Monoclinic Rb6Cl2I3Br from first principles

Rb6Cl2I3Br was built from Cs3ClBr2 (Immm) by replacing Cs by Rb, then replacing 75% of the Br by I in an ordered pattern.

The geometry is from r2SCAN (500 eV cutoff) under symmetry constraints. Single-point runs followed with the hybrid HSE06. Values from PBEsol follow a separate relaxation.

Computing times, on virtual CPUs of a shared AMD EPYC server
Method | k-points | One run
r2SCAN | 4×3×4 | 2.5 min on 1 CPU
PBEsol | 4×3×4 | 80 s on 1 CPU
HSE06 | 2×2×2 | 64 s on 1 CPU
DD-RSH-CAM | 2×2×2 | 1.8 min on 1 CPU
One run is the wall time to compute the 12-atom cell from scratch, at fixed geometry with those k-points, plus any analysis of its bands, orbitals and charges, which differs between methods. One run of DD-RSH-CAM leaves out the run for its permittivity.

Spin-orbit coupling is left out of the properties listed below, though the crystal holds I. The formation energy's elemental references include the Br2 molecule and the I2 molecule.

The crystal is monoclinic (C2). Its primitive cell in extended XYZ format, in Å:
12
Lattice="4.9696 7.1166 0 4.963 -7.1119 0 -2.4848 -3.5583 -7.5086" pbc="T T T"
Cl 4.965 -3.555 -0.009
Cl 2.483 0.001 -7.487
I -0.002 -3.557 -4.966
I 4.965 -3.555 -4.922
I 2.483 0.001 -2.597
Br 7.45 0.003 -2.541
Rb 9.877 -0.037 -0.078
Rb 5.022 0.044 -0.078
Rb 2.47 -3.659 -2.226
Rb 7.459 -3.451 -2.226
Rb 4.883 -7.119 -5.207
Rb 5.046 0.009 -5.207

At 0 K, r2SCAN finds no imaginary vibration at the zone centre. Its r2SCAN energy of mixing from Rb3ClBr2 and Rb3ClI2 in the Immm structure is +3 meV/atom.

Property | r2SCAN | HSE06 | PBEsol
Band gap (eV) | 4.47 | 4.91 | 3.85
Formation energy (eV/atom) | −1.996 | n/a | −1.781
Volume per atom (Å³) | 44.22 | n/a | 42.52
Mean static permittivity | 6.0 | n/a | 7.0
Bulk modulus (GPa) | n/a | n/a | 13

In r2SCAN the gap is direct in this ordered cell; the valence edge is mainly I p. The hybrid DD-RSH-CAM in a DFT program disagrees on the band gap, giving 6.86 eV.